Ag2Cr3S6Te (P-62m)

The starting structure is that of Ag2V3S6Te (P-62m), with V replaced by Cr.

Structure relaxed by PBEsol in the program GPAW. Also run on that structure: the hybrid HSE06 (VASP) and r2SCAN (VASP). Relaxed separately: the machine-learned potential MACE-MPA-0.

Computing times, on virtual CPUs of a shared server
Method | k-points | One run
PBEsol (GPAW) | 7×7×4 | 2.4 min on 8 CPUs
r2SCAN (VASP) | 7×7×4 | not given
HSE06 (VASP) | 4×4×2 | not given
MACE-MPA-0 | n/a | under 1 s on 1 CPU
One run is the wall time to compute the 12-atom cell from scratch, at fixed geometry with those k-points, plus any analysis of its bands, orbitals and charges, which differs between methods.

The density of states is a broadened average over interpolated bands, and can be 20% or more from the value at the Fermi level itself. The formation energy's elemental references include the S8 molecule. The spins were started parallel, and another order may lie lower.

{"space_group": "P-62m (No. 189)", "abc_angstrom": [5.388, 5.388, 7.928], "angles": [90, 90, 120], "sites": [["S", "4h", 0.3333, 0.6667, 0.1818], ["S", "2e", 0, 0, 0.1644], ["Cr", "3f", 0, 0.3483, 0], ["Ag", "2d", 0.3333, 0.6667, 0.5], ["Te", "1b", 0, 0, 0.5]]}

At 0 K, MACE-MPA-0 finds a vibration that is very soft or unstable.

Property | Method and value
Formation energy (eV/atom) | MACE-MPA-0 gives −0.444
Spin moment per atom (μB) | PBEsol gives 0.16, HSE06 gives 0.33, r2SCAN gives 0.17
Volume per atom (Å³) | PBEsol gives 16.61, MACE-MPA-0 gives 17.63
Density of states within 0.4 eV of E_F (states/eV per atom) | PBEsol gives 0.49, r2SCAN gives 0.34

It has no band gap in PBEsol, and the states at the Fermi level are mainly Cr d. Local-orbital PBEsol in the program CP2K disagrees on the formation energy, giving −0.568 eV/atom.